Relaxed structures: NiClI

Hydrostatic pressure was applied to NiClI. The atoms and the lattice relaxed at each pressure.

NiClI (R3m), at 1 GPa, spin-polarized, relaxed in PBE+D3(BJ) (VASP):
{"group": "R3m", "cell": {"a": 3.68, "c": 17.624}, "sites": [["Cl", "3a", 0, 0, 0.2566], ["I", "3a", 0, 0, 0.7496], ["Ni", "3a", 0, 0, 0.9938]]}

NiClI (R3m), at 2 GPa, spin-polarized, relaxed in PBE+D3(BJ) (VASP):
{"group": "R3m", "cell": {"a": 3.654, "c": 17.361}, "sites": [["Cl", "3a", 0, 0, 0.2554], ["I", "3a", 0, 0, 0.751], ["Ni", "3a", 0, 0, 0.9936]]}

NiClI (R3m), at 4 GPa, spin-polarized, relaxed in PBE+D3(BJ) (VASP):
{"group": "R3m", "cell": {"a": 3.602, "c": 17.024}, "sites": [["Cl", "3a", 0, 0, 0.2538], ["I", "3a", 0, 0, 0.753], ["Ni", "3a", 0, 0, 0.9933]]}
